Relaxed structures: AgCu2PS4

A uniaxial stress strained AgCu2PS4 along [010]. Positive strain is tensile. The atoms and the rest of the lattice relaxed, so that the only stress is the imposed one.

AgCu2PS4 (Pmn21), +0.8% uniaxial strain along [010], relaxed in r2SCAN (our DFT code):
{"group": "Pmn2_1", "cell": {"a": 7.606, "b": 6.317, "c": 6.168}, "sites": [["Ag", "2a", 0, 0.8522, 0.0033], ["Cu", "4b", 0.2476, 0.6805, 0.5035], ["P", "2a", 0, 0.1876, 0.4962], ["S", "2a", 0, 0.2199, 0.8314], ["S", "2a", 0, 0.8685, 0.4103], ["S", "4b", 0.2208, 0.3388, 0.3717]]}

AgCu2PS4 (Pmn21), +0.8% uniaxial strain along [010], relaxed in PBEsol (our DFT code):
{"group": "Pmn2_1", "cell": {"a": 7.487, "b": 6.282, "c": 6.112}, "sites": [["Ag", "2a", 0, 0.8541, 0.0024], ["Cu", "4b", 0.2471, 0.6791, 0.5044], ["P", "2a", 0, 0.1858, 0.4958], ["S", "2a", 0, 0.2163, 0.8356], ["S", "2a", 0, 0.8646, 0.4055], ["S", "4b", 0.2253, 0.3404, 0.3717]]}

AgCu2PS4 (Pmn21), +0.8% uniaxial strain along [010], relaxed in BEEF-vdW (VASP):
{"group": "Pmn2_1", "cell": {"a": 7.74, "b": 6.417, "c": 6.268}, "sites": [["Ag", "2a", 0, 0.8543, 0.0024], ["Cu", "4b", 0.2469, 0.6832, 0.504], ["P", "2a", 0, 0.1893, 0.4961], ["S", "2a", 0, 0.2222, 0.8271], ["S", "2a", 0, 0.8737, 0.411], ["S", "4b", 0.2182, 0.3382, 0.3735]]}

AgCu2PS4 (Pmn21), +1.6% uniaxial strain along [010], relaxed in r2SCAN (our DFT code):
{"group": "Pmn2_1", "cell": {"a": 7.578, "b": 6.368, "c": 6.16}, "sites": [["Ag", "2a", 0, 0.8528, 0.002], ["Cu", "4b", 0.2467, 0.68, 0.5034], ["P", "2a", 0, 0.1883, 0.4963], ["S", "2a", 0, 0.2187, 0.8321], ["S", "2a", 0, 0.8713, 0.4098], ["S", "4b", 0.2212, 0.3401, 0.3723]]}

AgCu2PS4 (Pmn21), +1.6% uniaxial strain along [010], relaxed in PBEsol (our DFT code):
{"group": "Pmn2_1", "cell": {"a": 7.46, "b": 6.332, "c": 6.104}, "sites": [["Ag", "2a", 0, 0.8543, 0.0013], ["Cu", "4b", 0.2462, 0.6784, 0.5042], ["P", "2a", 0, 0.1863, 0.496], ["S", "2a", 0, 0.2149, 0.8365], ["S", "2a", 0, 0.8673, 0.4051], ["S", "4b", 0.2256, 0.3416, 0.3722]]}

AgCu2PS4 (Pmn21), +1.6% uniaxial strain along [010], relaxed in BEEF-vdW (VASP):
{"group": "Pmn2_1", "cell": {"a": 7.711, "b": 6.467, "c": 6.261}, "sites": [["Ag", "2a", 0, 0.8546, 0.0012], ["Cu", "4b", 0.2461, 0.6826, 0.5039], ["P", "2a", 0, 0.1899, 0.4962], ["S", "2a", 0, 0.2208, 0.8278], ["S", "2a", 0, 0.8765, 0.4104], ["S", "4b", 0.2186, 0.3393, 0.374]]}

AgCu2PS4 (Pmn21), +2.4% uniaxial strain along [010], relaxed in r2SCAN (our DFT code):
{"group": "Pmn2_1", "cell": {"a": 7.549, "b": 6.418, "c": 6.152}, "sites": [["Ag", "2a", 0, 0.8535, 0.0008], ["Cu", "4b", 0.2458, 0.6796, 0.5034], ["P", "2a", 0, 0.1889, 0.4964], ["S", "2a", 0, 0.2176, 0.8329], ["S", "2a", 0, 0.8742, 0.4092], ["S", "4b", 0.2216, 0.3414, 0.3728]]}

AgCu2PS4 (Pmn21), +2.4% uniaxial strain along [010], relaxed in PBEsol (our DFT code):
{"group": "Pmn2_1", "cell": {"a": 7.432, "b": 6.381, "c": 6.095}, "sites": [["Ag", "2a", 0, 0.8548, 0.0002], ["Cu", "4b", 0.2454, 0.6778, 0.504], ["P", "2a", 0, 0.1869, 0.496], ["S", "2a", 0, 0.2136, 0.8373], ["S", "2a", 0, 0.8699, 0.4048], ["S", "4b", 0.226, 0.3428, 0.3727]]}

AgCu2PS4 (Pmn21), +2.4% uniaxial strain along [010], relaxed in BEEF-vdW (VASP):
{"group": "Pmn2_1", "cell": {"a": 7.683, "b": 6.518, "c": 6.253}, "sites": [["Ag", "2a", 0, 0.8551, 0.0001], ["Cu", "4b", 0.2454, 0.682, 0.5039], ["P", "2a", 0, 0.1904, 0.4963], ["S", "2a", 0, 0.2196, 0.8285], ["S", "2a", 0, 0.8792, 0.4099], ["S", "4b", 0.219, 0.3403, 0.3745]]}

AgCu2PS4 (Pmn21), +2.4% uniaxial strain along [010], other dimensions held, relaxed in r2SCAN (our DFT code):
{"group": "Pmn2_1", "cell": {"a": 7.634, "b": 6.418, "c": 6.176}, "sites": [["Ag", "2a", 0, 0.8523, 0.0013], ["Cu", "4b", 0.2467, 0.6799, 0.5027], ["P", "2a", 0, 0.1886, 0.4965], ["S", "2a", 0, 0.2183, 0.8325], ["S", "2a", 0, 0.8728, 0.4105], ["S", "4b", 0.2202, 0.34, 0.3728]]}

AgCu2PS4 (Pmn21), +2.4% uniaxial strain along [010], other dimensions held, relaxed in PBEsol (our DFT code):
{"group": "Pmn2_1", "cell": {"a": 7.514, "b": 6.381, "c": 6.12}, "sites": [["Ag", "2a", 0, 0.854, 0.0009], ["Cu", "4b", 0.2463, 0.678, 0.5033], ["P", "2a", 0, 0.1864, 0.4961], ["S", "2a", 0, 0.2143, 0.837], ["S", "2a", 0, 0.8682, 0.406], ["S", "4b", 0.2248, 0.3413, 0.3726]]}

AgCu2PS4 (Pmn21), +2.4% uniaxial strain along [010], other dimensions held, relaxed in BEEF-vdW (VASP):
{"group": "Pmn2_1", "cell": {"a": 7.769, "b": 6.518, "c": 6.275}, "sites": [["Ag", "2a", 0, 0.8546, 0.0007], ["Cu", "4b", 0.2462, 0.6823, 0.5031], ["P", "2a", 0, 0.1901, 0.4963], ["S", "2a", 0, 0.2207, 0.8282], ["S", "2a", 0, 0.8777, 0.4114], ["S", "4b", 0.2176, 0.3389, 0.3745]]}
